Orthorhombic Ca8Mg5Zn from first principles

This crystal was built from Ca4Mg3 (I4/mmm) by replacing 16.7% of the Mg by Zn in an ordered pattern.

r2SCAN: meta-GGA DFT (VASP), gave the structure
PBEsol: plane-wave DFT (VASP), relaxed for itself
MACE-MPA-0: machine-learned potential, relaxed for itself
GAM: plane-wave DFT (VASP), at the r2SCAN geometry

Computing times, on virtual CPUs of a shared AMD EPYC server
Method | k-points | One run
r2SCAN (VASP) | 6×6×6 | 9.3 min on 16 CPUs
PBEsol (VASP) | 6×6×6 | 3.3 min on 8 CPUs
GAM (VASP) | 6×6×6 | 7.9 min on 4 CPUs
MACE-MPA-0 | n/a | under 1 s on 1 CPU
One run is the wall time to compute the 14-atom cell from scratch, at fixed geometry with those k-points, plus any analysis of its bands, orbitals and charges, which differs between methods.

GAM is a nonseparable gradient functional of the Minnesota family, made for molecules, including those with transition metals. The density of states is a broadened average over interpolated bands, and can be 20% or more from the value at the Fermi level itself.

The crystal is orthorhombic (Cmmm). Its primitive cell in extended XYZ format, in Å:
14
Lattice="-3.8088 3.8088 0 -3.8095 -3.8095 0 -1.9048 -1.9048 15.5707" pbc="T T T"
Zn 0 0 0
Mg -3.809 0 0
Mg -3.81 -3.81 8.562
Mg -3.809 0 8.556
Mg -5.714 -1.905 7.015
Mg -1.905 -1.905 7.009
Ca -3.81 -3.81 4.853
Ca -3.809 0 4.823
Ca -5.714 -1.905 10.747
Ca -1.905 -1.905 10.718
Ca -3.81 -3.81 13.673
Ca -3.809 0 13.674
Ca -5.714 -1.905 1.897
Ca -1.905 -1.905 1.897

At 0 K, MACE-MPA-0 finds no imaginary vibration in a supercell of 56 atoms.

Formation energy (eV/atom): r2SCAN gives −0.053, PBEsol gives −0.055, MACE-MPA-0 gives −0.061
Volume per atom (Å³): r2SCAN gives 32.28, PBEsol gives 31.06, MACE-MPA-0 gives 32.16
Bulk modulus (GPa): MACE-MPA-0 gives 22
Density of states within 0.4 eV of E_F (states/eV per atom): r2SCAN gives 0.73, PBEsol gives 0.80, GAM gives 0.79

It has no band gap in r2SCAN.